BaAuSn (Imm2)

This crystal was derived from BaAgSn (Imm2) by replacing Ag by Au.

Our DFT code relaxed the cell in r2SCAN, with our DFT code's soft PAW datasets, plane waves to 500 eV, Gaussian smearing of 0.1 eV. A copy was also relaxed with PBEsol (our DFT code).

Computing times, on virtual CPUs of a shared Intel Xeon server
Method | k-points | One run
r2SCAN (our DFT code) | 9×9×9 | 4 min on 2 CPUs
PBEsol (our DFT code) | 9×9×9 | 4.7 min on 1 CPU
MS1 (VASP) | 9×9×9 | not given
r2SCAN+SOC (our DFT code) | 9×9×9 | 4.5 min on 4 CPUs
HSE06 (our DFT code) | 7×7×7 | 2.3 min on 8 CPUs
One run is the wall time to compute the 6-atom cell from scratch, at fixed geometry with those k-points, plus any analysis of its bands, orbitals and charges, which differs between methods.

The plasma energy is the unscreened one, from the bands' slopes on the Fermi surface, which was sampled on a fine grid of its own, and not on the k-mesh. It is not the plasmon's energy, which is shifted by transitions between bands. Among metals that have been measured, Drude fits to optical data mostly come within 10% of such values for simple and noble metals. They are up to about 40% lower for transition metals and their compounds, and lower still for strongly correlated ones. The mean over directions is a root mean square. Spin-orbit coupling can matter with Au: in tests on metals with 5d elements, it lowered the plasma energy by 5% typically and 17% at most. The resistivity is only the part that phonons cause in a perfect, ordered crystal, by the Boltzmann equation with harmonic phonons and no thermal expansion. In tests, half of 74 compounds measured 1.1 to 2 times r2SCAN's value, or 1.2 to 2.1 times PBEsol's, in part from their defects. A quarter measured more, carbides often several times as much, and a few about a third less than was computed. Spin-orbit coupling is left out, and can matter with Au: in tests with Ta, W, Re, Ir and Pt, leaving it out put the resistivity 4 to 36% low. The mean over directions is the inverse of the mean conductivity, and is near a polycrystal's value.

Property | Method and value
Formation energy (eV/atom) | r2SCAN gives −0.810, PBEsol gives −0.759
Volume per atom (Å³) | r2SCAN gives 29.37, PBEsol gives 28.05
Resistivity from phonons at 300 K (mean over directions), in μΩ cm | r2SCAN gives 58.6, PBEsol gives 56.7
Drude plasma energy (mean over directions), in eV | r2SCAN gives 2.18, PBEsol gives 2.36

It has no band gap in r2SCAN. It has none in HSE06 either.

At 0 K, r2SCAN finds no imaginary vibration in a supercell of 48 atoms.

The crystal is orthorhombic (Imm2). Its primitive cell in fractional coordinates:
a, b, c = 6.448, 6.448, 6.448 Å; α, β, γ = 134.48°, 100.35°, 96.88°
Au 0.8499 0.6265 0.2233
Au 0.4032 0.6265 0.7767
Sn 0.6036 0.2929 0.3108
Sn 0.9821 0.2929 0.6892
Ba 0.0019 0.0019 0
Ba 0.4229 0.9229 0.5